Relaxed structures: SnO

In SnO, every Sn atom was replaced by Mg, Ni, Cu or Ge. Each began in the structure of SnO, and the atoms and the lattice relaxed within its symmetry.

CuO (Cmce), unstable to distortion according to a learned potential, relaxed in rVV10:
{"group": "Cmce", "cell": {"a": 3.936, "b": 5.492, "c": 7.972}, "sites": [["Cu", "8f", 0, 0.2312, 0.1259], ["O", "8f", 0, 0.2157, 0.8745]]}
